V4TiCN4 (P3m1)

This crystal was modelled from W4MoCN4 (P3m1; itself made from WN by substitution) by replacing Mo by Ti, then replacing W by V.

How was it computed?
The geometry is from PBE (Quantum ESPRESSO, 80 Ry cutoff) under symmetry constraints. Values from the machine-learned potential SevenNet-l3i5 follow a separate relaxation.

Computing times, on virtual CPUs of a shared server
Method | k-points | One run
PBE (Quantum ESPRESSO) | 13×13×2 | 10 min on 8 CPUs
SevenNet-l3i5 | n/a | 1.4 s on 1 CPU
One run is the wall time to compute the 10-atom cell from scratch, at fixed geometry with those k-points, plus any analysis of its bands, orbitals and charges, which differs between methods.

The density of states is a broadened average over interpolated bands, and can be 20% or more from the value at the Fermi level itself. The formation energy's elemental references include diamond-cubic C. The spins were started parallel, and another order may lie lower.

Where are the atoms?
The crystal is trigonal (P3m1). Its primitive cell in POSCAR format:
V4TiCN4
1.0
1.3946 0 2.4156
1.3946 0 -2.4156
0 13.343 0
C N Ti V
1 4 1 4
Direct
0 0 0.0068
0 0 0.2052
0 0 0.4006
0 0 0.5971
0 0 0.7916
0.3333 0.6667 0.8996
0.3333 0.6667 0.1022
0.3333 0.6667 0.3011
0.3333 0.6667 0.499
0.3333 0.6667 0.6969

What does the calculation predict?
Property | PBE | SevenNet-l3i5
Formation energy (eV/atom) | −0.992 | −1.073
Spin moment per atom (μB) | 0.08 | n/a
Volume per atom (Å³) | 8.99 | 8.95
Bulk modulus (GPa) | n/a | 328
Density of states at E_F (states/eV per atom) | 0.45 | n/a

It has no band gap in PBE, and the states at the Fermi level are mainly V d.

What is known of its stability?
At 0 K, SevenNet-l3i5 finds no imaginary vibration in a supercell of 40 atoms.